Crystal record: Al5CuNi4 (C2/m)

This crystal was built from AlCu (C2/m) by replacing 80% of the Cu by Ni in an ordered pattern.

Method
The geometry is from PBE (420 eV cutoff) under symmetry constraints. Values from the machine-learned potential SevenNet-0 follow a separate relaxation.

Computing times, on virtual CPUs of a shared Intel Xeon (Granite Rapids) server
Method | k-points | One run
PBE | 8×8×8 | 2.9 min on 2 CPUs
r2SCAN | 8×8×8 | 5.6 min on 1 CPU
SevenNet-0 | n/a | under 1 s on 1 CPU
One run is the wall time to compute the 10-atom cell from scratch, at fixed geometry with those k-points, plus any analysis of its bands, orbitals and charges, which differs between methods.

The density of states is a broadened average over interpolated bands, and can be 20% or more from the value at the Fermi level itself. The properties listed below are for a state with no moment on Ni.

Properties
Property | Method and value
Formation energy (eV/atom) | PBE gives −0.534, SevenNet-0 gives −0.568
Volume per atom (Å³) | PBE gives 13.24, SevenNet-0 gives 13.25
Bulk modulus (GPa) | SevenNet-0 gives 134
Density of states within 0.4 eV of E_F (states/eV per atom) | PBE gives 0.39

It has no band gap in PBE, and the states at the Fermi level are mainly Ni d and Al p. The force field EAM has no result, as it relaxes the crystal to another structure.

Experiment
A sample of this composition has been made, with a cell that fits Pm-3m (Garcia-Galan et al., 2002).

Stability
At 0 K, SevenNet-0 finds no imaginary vibration in a supercell of 80 atoms. Its PBE energy of mixing from AlCu and AlNi in the C2/m structure is −25 meV/atom.

Structure
The crystal is monoclinic (C2/m). Its primitive cell in POSCAR format:
Al5CuNi4
1.0
0 -4.0195 0
-5.8643 2.0097 -0.1102
-2.1175 2.0097 -5.6567
Al Cu Ni
5 1 4
Direct
0.5 0.5 0.5
0.1588 0.4657 0.8519
0.8412 0.5343 0.1481
0.3644 0.9916 0.7373
0.6356 0.0084 0.2627
0 0 0
0.2564 0.2341 0.2788
0.7436 0.7659 0.7212
0.0985 0.7538 0.4433
0.9015 0.2462 0.5567